Relaxed structures: In6NAs5

In In6NAs5, one As atom in 15 (site 2 of 3) was replaced by Si, S or Sb. All runs used one cell of 36 atoms, in which the atoms and the lattice relaxed.

In6NAs5 (Cm), relaxed in r2SCAN+rVV10:
{"group": "Cm", "cell": {"a": 7.184, "b": 12.534, "c": 7.19, "beta": 108.9}, "sites": [["As", "2a", 0.1596, 0.5, 0.0052], ["As", "4b", 0.168, 0.3304, 0.4969], ["As", "4b", 0.1691, 0.1591, 0.0017], ["In", "2a", 0.2733, 0, 0.8232], ["In", "2a", 0.3381, 0.5, 0.3931], ["In", "4b", 0.2791, 0.1428, 0.3875], ["In", "4b", 0.2899, 0.3325, 0.8794], ["N", "2a", 0.1666, 0, 0.4977]]}

In6NAs5 (Cm), relaxed in HISS:
{"group": "Cm", "cell": {"a": 7.185, "b": 12.442, "c": 7.143, "beta": 109.13}, "sites": [["As", "2a", 0.1599, 0.5, 0.0044], ["As", "4b", 0.1674, 0.3309, 0.4968], ["As", "4b", 0.1674, 0.1597, 0.0005], ["In", "2a", 0.2743, 0, 0.8261], ["In", "2a", 0.3385, 0.5, 0.3926], ["In", "4b", 0.2788, 0.143, 0.3866], ["In", "4b", 0.2914, 0.3327, 0.8804], ["N", "2a", 0.1671, 0, 0.4983]]}

Si substituting for As (site 2 of 3) in In6NAs5 (Cm), 1 in 15, relaxed in r2SCAN:
36
Lattice="-1.2342 -6.2953 -6.8668 -1.2342 6.2953 -6.8668 9.5251 0 -6.8049" pbc="T T T"
N 4.68 0 -17.1
In 6.791 0 -16.383
As -0.018 0 -13.763
As 7.066 -4.32 -13.7
As 3.5 -1.979 -13.718
As 7.172 0 -13.723
As 3.5 1.979 -13.718
As 7.066 4.32 -13.7
In 5.943 -2.115 -12.864
In 5.943 2.115 -12.864
In 2.326 0 -12.468
As 2.315 -4.151 -10.264
As -1.271 -2.135 -10.28
As 5.897 -2.126 -10.256
N 2.318 0 -10.263
As -1.271 2.135 -10.28
As 5.897 2.126 -10.256
As 2.315 4.151 -10.264
In 4.853 -4.487 -9.493
In 1.262 -1.797 -9.5
In 8.426 -1.798 -9.478
In 4.421 0 -9.458
In 1.262 1.797 -9.5
In 8.426 1.798 -9.478
In 4.853 4.487 -9.493
As 1.16 -2.004 -6.857
Si 4.759 0 -6.87
As 1.16 2.004 -6.857
In -0.013 -4.19 -6.023
In 3.63 -2.116 -6.013
In 3.63 2.116 -6.013
In -0.013 4.19 -6.023
In -0.009 0 -5.638
In 7.054 0 -5.586
N -0.022 0 -3.418
In 2.096 0 -2.693

Si substituting for As (site 2 of 3) in In6NAs5 (Cm), 1 in 15, relaxed in PBEsol:
36
Lattice="-1.227 -6.2573 -6.8433 -1.227 6.2573 -6.8433 9.5014 0 -6.7874" pbc="T T T"
N 4.675 0 -17.046
In 6.776 0 -16.337
As 7.056 -4.301 -13.661
As 3.498 -1.97 -13.677
As 0.005 0 -13.722
As 7.168 0 -13.688
As 3.498 1.97 -13.677
As 7.056 4.301 -13.661
In 5.935 -2.105 -12.827
In 5.935 2.105 -12.827
In 2.331 0 -12.419
As 2.313 -4.125 -10.228
As -1.262 -2.123 -10.244
As 5.884 -2.112 -10.227
N 2.32 0 -10.226
As -1.262 2.123 -10.244
As 5.884 2.112 -10.227
As 2.313 4.125 -10.228
In 4.844 -4.461 -9.466
In 1.261 -1.783 -9.467
In 8.405 -1.786 -9.451
In 1.261 1.783 -9.467
In 8.405 1.786 -9.451
In 4.844 4.461 -9.466
In 4.413 0 -9.429
Si 4.764 0 -6.854
As 1.159 -1.991 -6.836
As 1.159 1.991 -6.836
In -0.011 -4.168 -6.003
In 3.614 -2.095 -5.991
In 3.614 2.095 -5.991
In -0.011 4.168 -6.003
In -0.008 0 -5.612
In 7.032 0 -5.568
N -0.021 0 -3.405
In 2.087 0 -2.687

S substituting for As (site 2 of 3) in In6NAs5 (Cm), 1 in 15, relaxed in r2SCAN:
36
Lattice="-1.2671 -6.2891 -6.8419 -1.2671 6.2891 -6.8419 9.5702 0 -6.742" pbc="T T T"
N 4.658 0 -17.017
In 6.782 0 -16.272
As -0.088 0 -13.706
As 7.063 -4.264 -13.597
As 3.493 -2.002 -13.645
As 7.174 0 -13.621
As 3.493 2.002 -13.645
As 7.063 4.264 -13.597
In 5.917 -2.077 -12.731
In 5.917 2.077 -12.731
In 2.259 0 -12.455
As 2.322 -4.192 -10.216
As -1.317 -2.133 -10.228
N 2.294 0 -10.224
As -1.317 2.133 -10.228
As 2.322 4.192 -10.216
As 5.911 -2.113 -10.112
As 5.911 2.113 -10.112
In 1.237 -1.813 -9.512
In 4.394 0 -9.521
In 1.237 1.813 -9.512
In 4.862 -4.493 -9.443
In 8.473 -1.792 -9.402
In 8.473 1.792 -9.402
In 4.862 4.493 -9.443
As 1.148 -1.992 -6.861
As 1.148 1.992 -6.861
S 4.807 0 -6.801
In -0.043 -4.176 -5.997
In 3.576 -2.121 -5.977
In 3.576 2.121 -5.977
In -0.043 4.176 -5.997
In -0.045 0 -5.627
In 7.226 0 -5.532
N -0.033 0 -3.405
In 2.077 0 -2.673

S substituting for As (site 2 of 3) in In6NAs5 (Cm), 1 in 15, relaxed in PBEsol:
36
Lattice="-1.2664 -6.2663 -6.8149 -1.2664 6.2663 -6.8149 9.5249 0 -6.708" pbc="T T T"
N 4.624 0 -16.947
In 6.736 0 -16.21
As -0.089 0 -13.654
As 3.469 -1.992 -13.589
As 7.144 0 -13.57
As 3.469 1.992 -13.589
As 7.023 -4.244 -13.538
As 7.023 4.244 -13.538
In 5.884 -2.063 -12.672
In 5.884 2.063 -12.672
In 2.243 0 -12.395
As 2.302 -4.174 -10.169
As -1.32 -2.125 -10.184
N 2.278 0 -10.177
As -1.32 2.125 -10.184
As 2.302 4.174 -10.169
As 5.878 -2.109 -10.06
As 5.878 2.109 -10.06
In 1.224 -1.805 -9.474
In 4.369 0 -9.472
In 1.224 1.805 -9.474
In 4.832 -4.479 -9.402
In 8.431 -1.785 -9.358
In 8.431 1.785 -9.358
In 4.832 4.479 -9.402
As 1.137 -1.983 -6.835
S 4.789 0 -6.774
As 1.137 1.983 -6.835
In -0.046 -4.163 -5.973
In 3.56 -2.108 -5.952
In 3.56 2.108 -5.952
In -0.046 4.163 -5.973
In -0.046 0 -5.6
In 7.186 0 -5.509
N -0.036 0 -3.39
In 2.063 0 -2.663

Sb substituting for As (site 2 of 3) in In6NAs5 (Cm), 1 in 15, relaxed in r2SCAN:
36
Lattice="-1.2423 -6.3175 -6.8653 -1.2423 6.3175 -6.8653 9.6291 0 -6.8107" pbc="T T T"
N 4.775 0 -17.069
In 6.9 0 -16.339
As -0.034 0 -13.751
As 7.181 -4.31 -13.706
As 3.548 -1.987 -13.715
As 7.238 0 -13.69
As 3.548 1.987 -13.715
As 7.181 4.31 -13.706
In 6.001 -2.134 -12.88
In 6.001 2.134 -12.88
In 2.332 0 -12.526
As 5.985 -2.15 -10.272
As -1.271 -2.14 -10.276
N 2.333 0 -10.298
As -1.271 2.14 -10.276
As 5.985 2.15 -10.272
As 2.346 -4.164 -10.225
As 2.346 4.164 -10.225
In 4.476 0 -9.659
In 4.916 -4.508 -9.496
In 1.281 -1.799 -9.502
In 8.535 -1.803 -9.484
In 1.281 1.799 -9.502
In 8.535 1.803 -9.484
In 4.916 4.508 -9.496
As 1.135 -2.014 -6.857
Sb 4.862 0 -6.873
As 1.135 2.014 -6.857
In -0.017 -4.196 -6.029
In 3.554 -2.219 -5.968
In 3.554 2.219 -5.968
In -0.017 4.196 -6.029
In -0.019 0 -5.639
In 7.335 0 -5.552
N -0.017 0 -3.414
In 2.108 0 -2.681

Sb substituting for As (site 2 of 3) in In6NAs5 (Cm), 1 in 15, relaxed in PBEsol:
36
Lattice="-1.2415 -6.2957 -6.8407 -1.2415 6.2957 -6.8407 9.5809 0 -6.7786" pbc="T T T"
N 4.741 0 -16.997
In 6.856 0 -16.275
As 7.136 -4.298 -13.652
As 3.522 -1.979 -13.663
As -0.039 0 -13.704
As 3.522 1.979 -13.663
As 7.136 4.298 -13.652
As 7.206 0 -13.636
In 5.967 -2.125 -12.828
In 5.967 2.125 -12.828
In 2.313 0 -12.473
N 2.312 0 -10.257
As 2.327 -4.149 -10.184
As -1.276 -2.136 -10.237
As 5.948 -2.144 -10.227
As -1.276 2.136 -10.237
As 5.948 2.144 -10.227
As 2.327 4.149 -10.184
In 4.445 0 -9.625
In 4.886 -4.495 -9.457
In 1.267 -1.791 -9.467
In 1.267 1.791 -9.467
In 4.886 4.495 -9.457
In 8.488 -1.793 -9.443
In 8.488 1.793 -9.443
As 1.125 -2.005 -6.834
Sb 4.848 0 -6.849
As 1.125 2.005 -6.834
In -0.021 -4.182 -6.008
In -0.021 4.182 -6.008
In 3.537 -2.208 -5.945
In 3.537 2.208 -5.945
In -0.018 0 -5.611
In 7.302 0 -5.517
N -0.02 0 -3.399
In 2.094 0 -2.673

Sb substituting for As (site 2 of 3) in In6NAs5 (Cm), 1 in 15, relaxed in r2SCAN+rVV10:
36
Lattice="-1.2387 -6.2915 -6.8372 -1.2387 6.2915 -6.8372 9.5821 0 -6.7792" pbc="T T T"
N 4.748 0 -16.993
In 6.862 0 -16.269
As 3.527 -1.977 -13.659
As -0.034 0 -13.698
As 3.527 1.977 -13.659
As 7.143 -4.295 -13.649
As 7.206 0 -13.632
As 7.143 4.295 -13.649
In 5.971 -2.127 -12.826
In 5.971 2.127 -12.826
In 2.316 0 -12.471
N 2.317 0 -10.254
As 2.33 -4.146 -10.179
As -1.271 -2.133 -10.232
As 5.952 -2.143 -10.226
As -1.271 2.133 -10.232
As 5.952 2.143 -10.226
As 2.33 4.146 -10.179
In 4.452 0 -9.622
In 4.888 -4.491 -9.454
In 1.27 -1.791 -9.461
In 1.27 1.791 -9.461
In 4.888 4.491 -9.454
In 8.49 -1.794 -9.442
In 8.49 1.794 -9.442
As 1.127 -2.003 -6.829
Sb 4.844 0 -6.847
As 1.127 2.003 -6.829
In -0.017 -4.179 -6.004
In -0.017 4.179 -6.004
In 3.538 -2.21 -5.942
In 3.538 2.21 -5.942
In -0.02 0 -5.612
In 7.301 0 -5.521
N -0.018 0 -3.399
In 2.096 0 -2.672

Sb substituting for As (site 2 of 3) in In6NAs5 (Cm), 1 in 15, relaxed in HISS:
36
Lattice="-1.2287 -6.266 -6.8096 -1.2287 6.266 -6.8096 9.5644 0 -6.7627" pbc="T T T"
N 4.756 0 -16.938
In 6.862 0 -16.213
As 7.134 -4.276 -13.601
As 3.53 -1.968 -13.609
As -0.032 0 -13.639
As 7.189 0 -13.582
As 3.53 1.968 -13.609
As 7.134 4.276 -13.601
In 5.962 -2.119 -12.778
In 5.962 2.119 -12.778
In 2.319 0 -12.427
As -1.251 -2.122 -10.193
As 5.952 -2.131 -10.191
N 2.327 0 -10.219
As -1.251 2.122 -10.193
As 5.952 2.131 -10.191
As 2.341 -4.132 -10.146
As 2.341 4.132 -10.146
In 4.45 0 -9.583
In 4.893 -4.474 -9.424
In 1.284 -1.783 -9.429
In 8.486 -1.785 -9.414
In 1.284 1.783 -9.429
In 8.486 1.785 -9.414
In 4.893 4.474 -9.424
As 1.13 -1.996 -6.805
Sb 4.825 0 -6.82
As 1.13 1.996 -6.805
In -0.017 -4.159 -5.981
In -0.017 4.159 -5.981
In 3.531 -2.204 -5.924
In 3.531 2.204 -5.924
In -0.018 0 -5.594
In 7.279 0 -5.512
N -0.011 0 -3.389
In 2.095 0 -2.661
